Relaxed structures: Ti3Sn

Superlattices of Ti3Sn and Ti3Zn were built with (001) interfaces. Each has n planes of Sn and then n of Zn, and n was varied. Each stands free: its atoms and lattice relaxed, so the two kinds of layer share one in-plane lattice. The two pure crystals are given unstrained, in the same structure.

Ti6ZnSn (P4/mmm), 1 + 1 superlattice, relaxed in PBEsol (VASP):
{"group": "P4/mmm", "cell": {"a": 4.044, "c": 8.012}, "sites": [["Sn", "1b", 0, 0, 0.5], ["Ti", "1c", 0.5, 0.5, 0], ["Ti", "1d", 0.5, 0.5, 0.5], ["Ti", "4i", 0, 0.5, 0.2411], ["Zn", "1a", 0, 0, 0]]}

Ti6ZnSn (P4/mmm), 2 + 2 superlattice, relaxed in r2SCAN (VASP):
{"group": "P4/mmm", "cell": {"a": 4.062, "c": 16.463}, "sites": [["Sn", "2g", 0, 0, 0.3705], ["Ti", "2e", 0, 0.5, 0.5], ["Ti", "2f", 0, 0.5, 0], ["Ti", "2h", 0.5, 0.5, 0.1188], ["Ti", "2h", 0.5, 0.5, 0.3673], ["Ti", "4i", 0, 0.5, 0.2398], ["Zn", "2g", 0, 0, 0.1197]]}

Ti6ZnSn (P4/mmm), 2 + 2 superlattice, relaxed in PBEsol (VASP):
{"group": "P4/mmm", "cell": {"a": 4.016, "c": 16.271}, "sites": [["Sn", "2g", 0, 0, 0.3701], ["Ti", "2e", 0, 0.5, 0.5], ["Ti", "2f", 0, 0.5, 0], ["Ti", "2h", 0.5, 0.5, 0.1189], ["Ti", "2h", 0.5, 0.5, 0.3673], ["Ti", "4i", 0, 0.5, 0.2395], ["Zn", "2g", 0, 0, 0.1196]]}

Ti3Zn (Pm-3m), relaxed in r2SCAN (VASP):
{"group": "Pm-3m", "cell": {"a": 4.004}, "sites": [["Ti", "3c", 0, 0.5, 0.5], ["Zn", "1a", 0, 0, 0]]}
